HfSnSi4Ge6 (C222)

HfSnSi4Ge6 was built from SnSi2Ge3 (I-4m2; itself made from SiGe by substitution) by replacing 50% of the Sn by Pb in an ordered pattern, then replacing Pb by Hf.

Method
PBE: plane-wave DFT (GPAW), gave the structure
HSEsol: hybrid DFT (VASP), at the PBE geometry
SevenNet-l3i5: machine-learned potential, relaxed for itself

Computing times, on virtual CPUs of a shared server
Method | k-points | One run
PBE (GPAW) | 5×5×5 | 4.3 min on 2 CPUs
r2SCAN (VASP) | 5×5×5 | not given
HSEsol (VASP) | 3×3×3 | not given
SevenNet-l3i5 | n/a | under 1 s on 1 CPU
One run is the wall time to compute the 12-atom cell from scratch, at fixed geometry with those k-points, plus any analysis of its bands, orbitals and charges, which differs between methods.

The HSEsol k-mesh misses a band edge, which was reached by a step of 0.15 eV along the PBE bands.

Structure
The crystal is orthorhombic (C222). Its primitive cell in extended XYZ format, in Å:
12
Lattice="-3.9865 3.9865 0 -3.9884 -3.9884 0 1.9942 1.9942 9.2051" pbc="T T T"
Si 0 0 6.014
Si -3.987 -0.001 5.992
Si -1.993 1.993 3.213
Si -1.994 -1.994 3.191
Ge -1.987 4.068 7.386
Ge -1.999 -0.082 7.386
Ge -4 2.006 4.603
Ge 0.014 1.98 4.603
Ge -6.062 -0.007 1.819
Ge -1.912 0.005 1.819
Hf 0 0 0
Sn -3.987 -0.001 0

Hf has 4 Ge at 2.64 Å; Si has 4 Ge at 2.43 to 2.44 Å; Sn has 4 Ge at 2.76 Å.

Stability
At 0 K, SevenNet-l3i5 finds no imaginary vibration in a supercell of 48 atoms. In PBE it is unstable against its elements.

Properties
Property | PBE | HSEsol | SevenNet-l3i5
Band gap (eV) | 0.14 | 0.67 | n/a
Formation energy (eV/atom) | 0.163 | n/a | 0.119
Volume per atom (Å³) | 24.39 | n/a | 23.81
Bulk modulus (GPa) | n/a | n/a | 71

The tight-binding model GFN1-xTB has no result, as it failed a test of convergence.